Trigonal Fe3Cu2 from first principles

This crystal was modelled from Ni3Cu2 (R-3m) by replacing Ni by Fe.

The geometry is from PBEsol (420 eV cutoff) under symmetry constraints. Single-point runs followed with the hybrid HSE06. Values from the machine-learned potential MACE-MPA-0 and r2SCAN follow a separate relaxation.

Computing times, on virtual CPUs of a shared AMD EPYC server
Method | k-points | One run
PBEsol | 17×17×17 | 1.8 min on 2 CPUs
r2SCAN | 17×17×17 | 93 s on 2 CPUs
HSE06 | 14×14×14 | 2.3 min on 16 CPUs
HISS | 14×14×14 | 1.8 min on 16 CPUs
MACE-MPA-0 | n/a | under 1 s on 1 CPU
PBEsol+DMFT (w2dynamics) | 16×16×16 | not given
One run is the wall time to compute the 5-atom cell from scratch, at fixed geometry with those k-points, plus any analysis of its bands, orbitals and charges, which differs between methods. DMFT's k-points and times are for primitive cells, which can have fewer atoms, and one run covers its bands and all the iterations of its loop.

HSE06 tends to make a metal's bands too wide and its moments too large, so a GGA is often nearer to measurement. The density of states is a broadened average over interpolated bands, and can be 20% or more from the value at the Fermi level itself. Bulk Fe3Cu2 was computed with parallel spins. At its relaxed geometry under PBEsol, the lower of two antiparallel starts ends about 20 meV per magnetic atom lower, so the moment, gap and stability given are not the ground state's.

The crystal is trigonal (R-3m). Its primitive cell in POSCAR format:
Fe3Cu2
1.0
-2.4542 0 0
1.2271 -2.1254 0
1.2271 0.7085 10.2116
Fe Cu
3 2
Direct
0 0 0
0.7939 0.3969 0.1908
0.2061 0.6031 0.8092
0.4019 0.201 0.6029
0.5981 0.799 0.3971

At 0 K, MACE-MPA-0 finds no imaginary vibration in a supercell of 80 atoms. In PBEsol it is unstable against its elements.

Property | Method and value
Formation energy (eV/atom) | PBEsol gives 0.114, MACE-MPA-0 gives 0.124
Spin moment per atom (μB) | PBEsol gives 0.69, HSE06 gives 1.74, r2SCAN gives 1.67
Volume per atom (Å³) | PBEsol gives 10.65, MACE-MPA-0 gives 11.86
Bulk modulus (GPa) | MACE-MPA-0 gives 115
Density of states at E_F (states/eV per atom) | PBEsol gives 1.08, HSE06 gives 0.42, r2SCAN gives 0.69

It has no band gap in PBEsol, and the states at the Fermi level are mainly Fe d. It has none in HSE06 or HISS either. Dynamical mean-field theory (PBEsol+DMFT in w2dynamics; U = 6.6 eV and J = 0.82 eV on Fe d) describes the paramagnet at 600 K. Such results depend on U and J. The paramagnet is a metal whose quasiparticles are damped, so its mass enhancement is rough. It has a mass enhancement of 2.2 and unscreened d moments of up to 1.0 μB.